Relaxed structures: Sr2PdAg3Sb4

One point defect at a time was put into Sr2PdAg3Sb4: Pd vacancy; Ag-on-Sb antisite (site 3 of 3). The perfect cell has 40 atoms. Its lattice was held, and the atoms relaxed.

Sr2PdAg3Sb4 (P-4m2), relaxed in PBEsol:
{"group": "P-4m2", "cell": {"a": 4.636, "c": 11.472}, "sites": [["Ag", "1b", 0.5, 0.5, 0], ["Ag", "2g", 0, 0.5, 0.6422], ["Pd", "1a", 0, 0, 0], ["Sb", "1c", 0.5, 0.5, 0.5], ["Sb", "1d", 0, 0, 0.5], ["Sb", "2g", 0, 0.5, 0.8742], ["Sr", "2g", 0, 0.5, 0.2323]]}

A neutral Pd vacancy in Sr2PdAg3Sb4 (P-4m2), 40-atom cell, relaxed in r2SCAN:
{"group": "I-4m2", "cell": {"a": 9.377, "c": 23.211}, "sites": [["Ag", "8g", 0.2472, 0.2472, 0.5], ["Ag", "8i", 0, 0.2499, 0.8216], ["Ag", "8i", 0, 0.2517, 0.3209], ["Pd", "2a", 0, 0, 0], ["Pd", "4f", 0, 0.5, 0.5005], ["Sb", "2c", 0, 0.5, 0.25], ["Sb", "2d", 0, 0.5, 0.75], ["Sb", "4e", 0, 0, 0.2499], ["Sb", "8h", 0.2496, 0.2504, 0.75], ["Sb", "8i", 0, 0.2495, 0.9376], ["Sb", "8i", 0, 0.2518, 0.4364], ["Sr", "8i", 0, 0.2475, 0.6146], ["Sr", "8i", 0, 0.2533, 0.1156]]}

A neutral Pd vacancy in Sr2PdAg3Sb4 (P-4m2), 40-atom cell, relaxed in PBEsol:
{"group": "I-4m2", "cell": {"a": 9.272, "c": 22.944}, "sites": [["Ag", "8g", 0.2483, 0.2483, 0], ["Ag", "8i", 0, 0.2495, 0.3214], ["Ag", "8i", 0, 0.2516, 0.8213], ["Pd", "2b", 0, 0, 0.5], ["Pd", "4f", 0, 0.5, 0.0002], ["Sb", "2c", 0, 0.5, 0.25], ["Sb", "2d", 0, 0.5, 0.75], ["Sb", "4e", 0, 0, 0.2499], ["Sb", "8h", 0.25, 0.25, 0.25], ["Sb", "8i", 0, 0.2494, 0.9372], ["Sb", "8i", 0, 0.2497, 0.4376], ["Sr", "8i", 0, 0.2486, 0.1153], ["Sr", "8i", 0, 0.2536, 0.6156]]}

A neutral Ag-on-Sb antisite (site 3 of 3) in Sr2PdAg3Sb4 (P-4m2), 40-atom cell, relaxed in r2SCAN:
40
Lattice="0 9.3772 0 -9.3772 0 0 4.6886 4.6886 11.6053" pbc="T T T"
Ag -7.172 7.033 0.036
Ag -2.205 7.033 0.036
Pd -4.689 0.206 0.132
Pd -4.689 4.483 0.132
Sb -7.036 4.7 1.439
Sb -2.341 4.7 1.439
Sb -7.036 9.366 1.439
Sb -2.341 9.366 1.439
Sr 0 2.344 2.633
Sr -4.689 2.344 2.747
Sr -4.689 7.033 2.693
Sr 0 7.033 2.77
Ag -7.038 4.685 4.131
Ag -2.339 4.685 4.131
Ag -7.038 9.381 4.131
Ag -2.339 9.381 4.131
Sb 0 4.628 5.815
Sb -4.689 4.691 5.771
Sb -7.031 7.033 5.774
Sb -2.346 7.033 5.774
Sb -4.689 9.374 5.771
Sb 0 9.437 5.815
Sb -2.28 11.721 5.812
Sb 2.28 11.721 5.812
Ag -4.689 7.033 7.439
Ag 0 7.033 7.367
Ag -4.689 11.721 7.355
Ag 0 11.721 7.68
Sr -2.329 4.68 8.9
Sr 2.329 4.68 8.9
Sr -2.329 9.385 8.9
Sr 2.329 9.385 8.9
Sb 0 7.033 10.036
Sb -4.689 11.721 10.025
Sb -4.689 7.033 10.146
Ag 0 11.721 10.39
Pd -4.689 4.691 11.557
Ag -2.304 7.033 11.575
Ag 2.304 7.033 11.575
Pd -4.689 9.375 11.557

A neutral Ag-on-Sb antisite (site 3 of 3) in Sr2PdAg3Sb4 (P-4m2), 40-atom cell, relaxed in PBEsol:
40
Lattice="0 9.2724 0 -9.2724 0 0 4.6362 4.6362 11.4719" pbc="T T T"
Ag -7.043 6.954 0.022
Ag -2.229 6.954 0.022
Pd -4.636 0.156 0.099
Pd -4.636 4.48 0.099
Sb -6.957 4.647 1.421
Sb -2.315 4.647 1.421
Sb -6.957 9.262 1.421
Sb -2.315 9.262 1.421
Sr 0 2.318 2.616
Sr -4.636 6.954 2.646
Sr -4.636 2.318 2.7
Sr 0 6.954 2.713
Ag -6.957 4.634 4.087
Ag -2.316 4.634 4.087
Ag -6.957 9.274 4.087
Ag -2.316 9.274 4.087
Sb -4.636 4.635 5.716
Sb 0 4.597 5.74
Sb -6.954 6.954 5.716
Sb -2.318 6.954 5.716
Sb -4.636 9.274 5.716
Sb 0 9.311 5.74
Sb -2.278 11.59 5.74
Sb 2.278 11.59 5.74
Ag 0 6.954 7.303
Ag -4.636 11.59 7.304
Ag -4.636 6.954 7.359
Ag 0 11.59 7.515
Sr -2.292 4.616 8.814
Sr 2.292 4.616 8.814
Sr -2.292 9.293 8.814
Sr 2.292 9.293 8.814
Sb 0 6.954 9.95
Sb -4.636 6.954 10.035
Sb -4.636 11.59 9.954
Ag 0 11.59 10.205
Pd -4.636 4.639 11.442
Pd -4.636 9.269 11.442
Ag -2.289 6.954 11.452
Ag 2.289 6.954 11.452
